Monoclinic Sr2Hg2InGa5 from first principles

This crystal was derived from SrCuIn3 (I4mm) by replacing Cu by Zn, then replacing 83.3% of the In by Ga in an ordered pattern, then replacing Zn by Hg.

r2SCAN: meta-GGA DFT (our DFT code), gave the structure
PBEsol: plane-wave DFT (our DFT code), relaxed for itself
PET-OMat-S: machine-learned potential, relaxed for itself
GAM: plane-wave DFT (VASP), relaxed for itself

Computing times, on virtual CPUs of a shared AMD EPYC server
Method | k-points | One run
r2SCAN (our DFT code) | 6×5×6 | 3 min on 1 CPU
PBEsol (our DFT code) | 6×5×6 | 1.7 min on 1 CPU
GAM (VASP) | 6×5×6 | not given
r2SCAN+SOC (our DFT code) | 6×5×6 | 3.1 min on 4 CPUs
HSE06 (our DFT code) | 6×5×6 | 2 min on 8 CPUs
PET-OMat-S | n/a | under 1 s on 1 CPU
One run is the wall time to compute the 10-atom cell from scratch, at fixed geometry with those k-points, plus any analysis of its bands, orbitals and charges, which differs between methods.

r2SCAN: This metal's shear constants change too much with the k-mesh or smearing to give. GAM is a nonseparable gradient functional of the Minnesota family, made for molecules, including those with transition metals. The density of states is a broadened average over interpolated bands, and can be 20% or more from the value at the Fermi level itself.

The crystal is monoclinic (C2). Its primitive cell in POSCAR format:
Sr2Hg2InGa5
1.0
4.4886 4.4587 0
-4.4886 4.4587 0
-2.2443 -2.2294 5.8068
Hg Sr Ga In
2 2 5 1
Direct
0.8842 0.4886 0.7899
0.4056 0.0114 0.7899
0.008 0.9969 0.0115
0.5036 0.5031 0.0115
0.6147 0.01 0.2434
0.1286 0.49 0.2434
0.4967 0.25 0.4934
0.999 0.25 0.498
0.4985 0.75 0.4971
0.0004 0.75 0.5007

At 0 K, PBEsol finds no imaginary vibration at the zone centre.

Property | r2SCAN | PBEsol | PET-OMat-S | GAM
Formation energy (eV/atom) | −0.425 | −0.417 | −0.360 | −0.090
Volume per atom (Å³) | 23.24 | 22.74 | 24.52 | 25.76
Bulk modulus (GPa) | 51 | 51 | 39 | n/a
Density of states at E_F (states/eV per atom) | 0.28 | 0.31 | n/a | 0.31
Highest phonon at Γ (cm⁻¹) | n/a | 206 | 184 | n/a

It has no band gap in r2SCAN. It has none in HSE06 either.